Relaxed structures: TaNbSi4

The amount of Al in TaNbSi4 was varied, by putting it in place of one Si atom (site 1 of 8) in cells of 36 and 18 atoms. In each cell the atoms and the lattice relaxed.

Al substituting for Si (site 1 of 8) in TaNbSi4 (P2), 4.17% Al, relaxed in r2SCAN (VASP):
36
Lattice="-6.5888 4.7948 0.0009 -6.5878 -4.7936 0.0019 -0.0018 -0.0009 8.2945" pbc="T T T"
Si -10.971 -1.141 0.699
Si -4.394 -1.144 0.655
Si -8.778 1.143 0.651
Si -2.187 1.136 0.658
Si -6.583 0.008 1.31
Si -6.578 4.785 1.35
Nb -8.728 -1.19 2.057
Nb -2.203 -1.194 2.077
Nb -10.978 1.237 2.054
Nb -4.401 1.167 2.061
Si -6.586 -2.403 2.841
Si -6.595 2.394 2.83
Si -4.397 -1.256 3.491
Al -10.984 -1.23 3.471
Si -8.794 1.233 3.478
Si -2.226 1.284 3.478
Ta -6.592 -0.001 4.156
Ta -0.063 0.019 4.174
Si -8.789 -1.258 4.815
Si -2.206 -1.277 4.806
Si -10.993 1.223 4.793
Si -4.394 1.259 4.809
Si -6.576 2.41 5.446
Si -6.59 -2.393 5.46
Ta -4.393 -1.197 6.217
Ta -8.785 1.192 6.214
Ta -2.193 1.185 6.216
Ta -10.976 -1.198 6.259
Si -6.586 0.003 6.985
Si -6.591 4.792 6.993
Si -8.777 -1.136 7.644
Si -2.194 -1.141 7.641
Si -10.979 1.14 7.637
Si -4.391 1.143 7.636
Nb -6.588 -2.398 8.292
Nb -6.586 2.4 8.287

Al substituting for Si (site 1 of 8) in TaNbSi4 (P2), 4.17% Al, relaxed in PBEsol (VASP):
36
Lattice="-6.5844 4.7738 0.0007 -6.5829 -4.772 0.0024 -0.002 -0.0015 8.2587" pbc="T T T"
Si -10.961 -1.143 0.697
Si -4.39 -1.145 0.657
Si -8.772 1.146 0.654
Si -2.186 1.14 0.661
Si -6.579 0.007 1.314
Si -6.573 4.765 1.35
Nb -8.724 -1.186 2.049
Nb -10.971 1.232 2.044
Nb -2.2 -1.189 2.068
Nb -4.398 1.161 2.053
Si -6.582 -2.391 2.818
Si -6.592 2.383 2.808
Al -10.975 -1.221 3.453
Si -4.393 -1.243 3.469
Si -8.789 1.222 3.457
Si -2.224 1.267 3.457
Ta -6.588 -0.001 4.138
Ta -0.06 0.018 4.155
Si -2.206 -1.264 4.788
Si -8.782 -1.246 4.797
Si -10.986 1.215 4.777
Si -4.391 1.245 4.792
Si -6.586 -2.383 5.447
Si -6.574 2.398 5.433
Ta -10.968 -1.193 6.232
Ta -4.39 -1.192 6.19
Ta -8.779 1.187 6.188
Ta -2.192 1.179 6.19
Si -6.582 0.003 6.948
Si -6.587 4.771 6.955
Si -8.77 -1.14 7.608
Si -2.192 -1.144 7.605
Si -10.972 1.143 7.602
Si -4.389 1.144 7.602
Nb -6.583 -2.388 8.257
Nb -6.582 2.389 8.252

Al substituting for Si (site 1 of 8) in TaNbSi4 (P2), 8.33% Al, relaxed in r2SCAN (VASP):
18
Lattice="-0.0012 4.7971 -0.0011 -6.6077 0.0015 0.0005 -0.0007 -0.0018 8.3075" pbc="T T T"
Si -2.188 1.139 0.648
Si -4.397 3.653 0.694
Si -6.592 4.797 1.348
Nb -4.411 1.212 2.036
Nb -2.155 3.604 2.058
Si -0.004 2.391 2.84
Si -2.246 1.255 3.473
Al -4.412 3.566 3.484
Ta -0.066 0.02 4.185
Si -4.417 1.219 4.799
Si -2.219 3.522 4.822
Si -6.593 2.415 5.453
Ta -2.193 1.18 6.217
Ta -4.402 3.597 6.266
Si -6.605 0 7.003
Si -4.399 1.147 7.639
Si -2.193 3.657 7.653
Nb -6.602 2.401 8.302

Al substituting for Si (site 1 of 8) in TaNbSi4 (P2), 8.33% Al, relaxed in PBEsol (VASP):
18
Lattice="-0.0014 4.7767 -0.0016 -6.6016 0.0018 0.0013 -0.0017 -0.0027 8.2718" pbc="T T T"
Si -2.187 1.142 0.652
Si -4.391 3.632 0.691
Si -6.587 4.777 1.349
Nb -4.407 1.207 2.027
Nb -2.154 3.588 2.049
Si -0.005 2.379 2.817
Si -2.243 1.24 3.452
Al -4.408 3.555 3.464
Ta -0.064 0.018 4.166
Si -4.415 1.211 4.784
Si -2.217 3.513 4.803
Si -6.591 2.404 5.443
Ta -2.193 1.175 6.191
Ta -4.399 3.581 6.238
Si -6.6 0.001 6.966
Si -4.397 1.148 7.605
Si -2.191 3.632 7.616
Nb -6.597 2.391 8.268
